Relaxed structures: Sc2InAl2N5

Biaxial strain was applied to Sc2InAl2N5 in the (010) plane. Positive strain is tensile. Indices refer to the conventional cell of the ordered crystal (C2/m). The atoms and the rest of the lattice relaxed, so that the only stress is the imposed one.

Sc2InAl2N5 (C2/m), -1% biaxial strain in the (010) plane, relaxed in PBEsol (VASP):
{"group": "C2/m", "cell": {"a": 10.013, "b": 3.116, "c": 7.529, "beta": 119.5}, "sites": [["Al", "4i", 0.1012, 0.5, 0.9045], ["In", "2c", 0, 0, 0.5], ["N", "2a", 0, 0, 0], ["N", "4i", 0.0955, 0.5, 0.3794], ["N", "4i", 0.2016, 0, 0.8236], ["Sc", "4i", 0.1993, 0, 0.2896]]}

Sc2InAl2N5 (C2/m), -0.5% biaxial strain in the (010) plane, relaxed in PBEsol (VASP):
{"group": "C2/m", "cell": {"a": 10.064, "b": 3.108, "c": 7.567, "beta": 119.5}, "sites": [["Al", "4i", 0.1015, 0.5, 0.9044], ["In", "2c", 0, 0, 0.5], ["N", "2a", 0, 0, 0], ["N", "4i", 0.0955, 0.5, 0.3795], ["N", "4i", 0.2015, 0, 0.8235], ["Sc", "4i", 0.1987, 0, 0.2892]]}

Sc2InAl2N5 (C2/m), +0.5% biaxial strain in the (010) plane, relaxed in PBEsol (VASP):
{"group": "C2/m", "cell": {"a": 10.165, "b": 3.094, "c": 7.643, "beta": 119.5}, "sites": [["Al", "4i", 0.1021, 0.5, 0.9041], ["In", "2c", 0, 0, 0.5], ["N", "2a", 0, 0, 0], ["N", "4i", 0.0953, 0.5, 0.3795], ["N", "4i", 0.2014, 0, 0.8235], ["Sc", "4i", 0.1975, 0, 0.2882]]}

Sc2InAl2N5 (C2/m), +1% biaxial strain in the (010) plane, relaxed in PBEsol (VASP):
{"group": "C2/m", "cell": {"a": 10.216, "b": 3.087, "c": 7.681, "beta": 119.5}, "sites": [["Al", "4i", 0.1024, 0.5, 0.9039], ["In", "2c", 0, 0, 0.5], ["N", "2a", 0, 0, 0], ["N", "4i", 0.0952, 0.5, 0.3794], ["N", "4i", 0.2014, 0, 0.8235], ["Sc", "4i", 0.1968, 0, 0.2876]]}

Sc2InAl2N5 (C2/m), +1% biaxial strain in the (010) plane, other dimensions held, relaxed in PBEsol (VASP):
{"group": "C2/m", "cell": {"a": 10.216, "b": 3.101, "c": 7.681, "beta": 119.5}, "sites": [["Al", "4i", 0.1025, 0.5, 0.9039], ["In", "2c", 0, 0, 0.5], ["N", "2a", 0, 0, 0], ["N", "4i", 0.095, 0.5, 0.3793], ["N", "4i", 0.2016, 0, 0.8236], ["Sc", "4i", 0.1966, 0, 0.2875]]}
